Relaxed structures: SnS

Hydrostatic pressure was applied to SnS. The atoms and the lattice relaxed at each pressure.

SnS (Pnma), relaxed in vdW-DF3-opt1 (Quantum ESPRESSO) (doubtful: it relaxed to a cell whose proportions differ from the given one's by over 8%):
{"group": "Pnma", "cell": {"a": 11.273, "b": 4.02, "c": 4.267}, "sites": [["S", "4c", 0.1475, 0.75, 0.5263], ["Sn", "4c", 0.1201, 0.25, 0.1124]]}

SnS (Pnma), at 1.5 GPa, relaxed in r2SCAN (VASP):
{"group": "Pnma", "cell": {"a": 11.157, "b": 3.952, "c": 4.404}, "sites": [["S", "4c", 0.15, 0.75, 0.514], ["Sn", "4c", 0.1185, 0.25, 0.1244]]}

SnS (Pnma), at 1.5 GPa, relaxed in PBEsol (VASP):
{"group": "Pnma", "cell": {"a": 11.005, "b": 3.969, "c": 4.148}, "sites": [["S", "4c", 0.1461, 0.75, 0.5222], ["Sn", "4c", 0.1179, 0.25, 0.0966]]}

SnS (Pnma), at 1.5 GPa, relaxed in LDA (GPAW):
{"group": "Pnma", "cell": {"a": 10.879, "b": 3.931, "c": 4.111}, "sites": [["S", "4c", 0.1457, 0.75, 0.523], ["Sn", "4c", 0.117, 0.25, 0.0984]]}

SnS (Pnma), at 1.5 GPa, relaxed in vdW-DF3-opt1 (Quantum ESPRESSO):
{"group": "Pnma", "cell": {"a": 11.13, "b": 4.0, "c": 4.187}, "sites": [["S", "4c", 0.1462, 0.75, 0.5257], ["Sn", "4c", 0.1188, 0.25, 0.1023]]}

SnS (Pnma), at 1.5 GPa, relaxed in r2SCAN+rVV10 (VASP):
{"group": "Pnma", "cell": {"a": 11.061, "b": 3.953, "c": 4.294}, "sites": [["S", "4c", 0.1487, 0.75, 0.5156], ["Sn", "4c", 0.1172, 0.25, 0.1133]]}

SnS (Pnma), at 3 GPa, relaxed in r2SCAN (VASP):
{"group": "Pnma", "cell": {"a": 11.027, "b": 3.941, "c": 4.302}, "sites": [["S", "4c", 0.1488, 0.75, 0.5157], ["Sn", "4c", 0.117, 0.25, 0.1163]]}

SnS (Pnma), at 3 GPa, relaxed in PBEsol (VASP):
{"group": "Pnma", "cell": {"a": 10.905, "b": 3.952, "c": 4.087}, "sites": [["S", "4c", 0.1452, 0.75, 0.5219], ["Sn", "4c", 0.1173, 0.25, 0.0878]]}

SnS (Pnma), at 3 GPa, relaxed in LDA (GPAW):
{"group": "Pnma", "cell": {"a": 10.794, "b": 3.914, "c": 4.054}, "sites": [["S", "4c", 0.1449, 0.75, 0.5227], ["Sn", "4c", 0.1166, 0.25, 0.09]]}

SnS (Pnma), at 3 GPa, relaxed in vdW-DF3-opt1 (Quantum ESPRESSO):
{"group": "Pnma", "cell": {"a": 11.02, "b": 3.983, "c": 4.118}, "sites": [["S", "4c", 0.1453, 0.75, 0.5243], ["Sn", "4c", 0.118, 0.25, 0.0912]]}

SnS (Pnma), at 3 GPa, relaxed in r2SCAN+rVV10 (VASP):
{"group": "Pnma", "cell": {"a": 10.964, "b": 3.94, "c": 4.207}, "sites": [["S", "4c", 0.1478, 0.75, 0.5169], ["Sn", "4c", 0.1164, 0.25, 0.1046]]}

SnS (Pnma), at 4.5 GPa, relaxed in r2SCAN (VASP):
{"group": "Pnma", "cell": {"a": 10.935, "b": 3.927, "c": 4.22}, "sites": [["S", "4c", 0.1479, 0.75, 0.5167], ["Sn", "4c", 0.1162, 0.25, 0.1084]]}

SnS (Pnma), at 4.5 GPa, relaxed in PBEsol (VASP):
{"group": "Pnma", "cell": {"a": 10.825, "b": 3.934, "c": 4.035}, "sites": [["S", "4c", 0.1444, 0.75, 0.5206], ["Sn", "4c", 0.1169, 0.25, 0.0779]]}

SnS (Pnma), at 4.5 GPa, relaxed in LDA (GPAW):
{"group": "Pnma", "cell": {"a": 10.722, "b": 3.898, "c": 4.006}, "sites": [["S", "4c", 0.1442, 0.75, 0.5215], ["Sn", "4c", 0.1164, 0.25, 0.0807]]}

SnS (Pnma), at 4.5 GPa, relaxed in vdW-DF3-opt1 (Quantum ESPRESSO):
{"group": "Pnma", "cell": {"a": 10.93, "b": 3.966, "c": 4.064}, "sites": [["S", "4c", 0.1445, 0.75, 0.5227], ["Sn", "4c", 0.1175, 0.25, 0.0813]]}

SnS (Pnma), at 4.5 GPa, relaxed in r2SCAN+rVV10 (VASP):
{"group": "Pnma", "cell": {"a": 10.889, "b": 3.927, "c": 4.135}, "sites": [["S", "4c", 0.1471, 0.75, 0.5176], ["Sn", "4c", 0.1159, 0.25, 0.0958]]}
